Relaxed structures: ScN

In ScN, every Sc atom was replaced by Ti or Zr. Each began in the structure of ScN, and the atoms and the lattice relaxed within its symmetry.

TiN (Fm-3m), held on the lattice of ScN, relaxed in PBEsol (Quantum ESPRESSO):
{"group": "Fm-3m", "cell": {"a": 4.465}, "sites": [["N", "4b", 0, 0, 0.5], ["Ti", "4a", 0, 0, 0]]}

TiN (Fm-3m), held on the lattice of ScN, relaxed in r2SCAN (VASP):
{"group": "Fm-3m", "cell": {"a": 4.508}, "sites": [["N", "4b", 0, 0, 0.5], ["Ti", "4a", 0, 0, 0]]}
